Magnetic moments of Cs2Ni3PbF12 (R-3m)

The starting structure is that of Cs2Cu3SnF12 (R-3m), with Cu replaced by Ni, and Sn replaced by Pb.

Method
VASP relaxed the atoms and the lattice in PBE+U, with PBE PAW potentials (F, Ni_pv, Cs_sv, Pb_d), a 520 eV cutoff, Gaussian smearing of 0.05 eV, U = 6.2 eV on Ni d and 4×4×4 k-points along the computed cell's own vectors. r2SCAN was run once at that geometry, with no U, from the same starting spins. The spins are collinear and spin–orbit coupling is left out, so no moment has an orbital part. An atom's moment is the part within a sphere round it, so the atoms' moments needn't add up to the cell's. In a test, such moments on V to Ni lay typically 0.2 to 0.4 μB from measured ordered moments. In a test, a search of spin orders like the one below ended with antiparallel spins for three in four known antiferromagnets, and with parallel ones for seven in eight ferromagnets.

Computing times, on virtual CPUs of a shared server
Method | k-points | Work | Runs | Total CPU time
PBE+U (VASP) | 4×4×4 | 1 cell of 18 atoms, relaxed | 10 | 8.9 h
r2SCAN (VASP) | 4×4×4 | 1 cell of 18 atoms, fixed geometry | 1 | 2.4 h
A total includes any relaxation, mostly from another method's geometry, and further runs for band edges, spin states, other properties or references, whose cells and meshes can differ.

The PBE+U formation energy is against the pure elements, each relaxed by the same method but with no U on Ni. It includes the fitted corrections of Wang et al. (2021) that the Materials Project uses: −0.462 eV for each F and −2.541 eV for each Ni. In a test on known compounds, such values lay typically 0.05 eV per atom from measured enthalpies, and over 0.18 in one case of ten. It doesn't show whether the crystal is stable against other compounds.

Structure
The crystal is trigonal (R-3m). Its 18-atom cell in fractional coordinates:
a, b, c = 7.72, 7.72, 7.72 Å; α, β, γ = 57.82°, 57.82°, 57.82°
F 0.5788 0.1885 0.1885
F 0.1885 0.1885 0.5788
F 0.1885 0.5788 0.1885
F 0.4212 0.8115 0.8115
F 0.8115 0.8115 0.4212
F 0.8115 0.4212 0.8115
F 0.164 0.5813 0.5813
F 0.5813 0.5813 0.164
F 0.5813 0.164 0.5813
F 0.836 0.4187 0.4187
F 0.4187 0.4187 0.836
F 0.4187 0.836 0.4187
Ni 0.5 0.5 0
Ni 0.5 0 0.5
Ni 0 0.5 0.5
Cs 0.1031 0.1031 0.1031
Cs 0.8969 0.8969 0.8969
Pb 0.5 0.5 0.5

Spin moments in μB, in the same order of atoms:
PBE+U: 0.04 0.00 0.00 0.04 0.00 0.00 −0.01 0.01 0.01 −0.01 0.01 0.01 1.84 1.84 −1.83 0.00 0.00 0.00
r2SCAN: 0.07 0.00 0.00 0.07 0.00 0.00 −0.02 0.02 0.02 −0.02 0.02 0.02 1.76 1.76 −1.74 0.00 0.00 0.00

Results
Net spin moment of the 18-atom cell: PBE+U gives 2.00 μB, r2SCAN gives 2.00 μB
Formation energy: PBE+U gives −2.515 eV/atom
Volume: PBE+U gives 17.17 Å³ per atom

In PBE+U the state given has antiparallel spins that don't cancel, and a gap at the computed k-points. Its spins started with sizes of 3 μB on Ni. The crystal was first relaxed from a start with parallel spins, and one other pattern of signs was then tried at that geometry. That lay 11 meV per atom of Ni below the first state, so it was relaxed in its turn and is the one given. The first had parallel spins, with a net moment of 6.00 μB for this cell. An order that wasn't tried may lie lower. The relaxation kept the symmetry of the atoms and their starting spins. Any distortions of under 0.02 Å were then averaged out.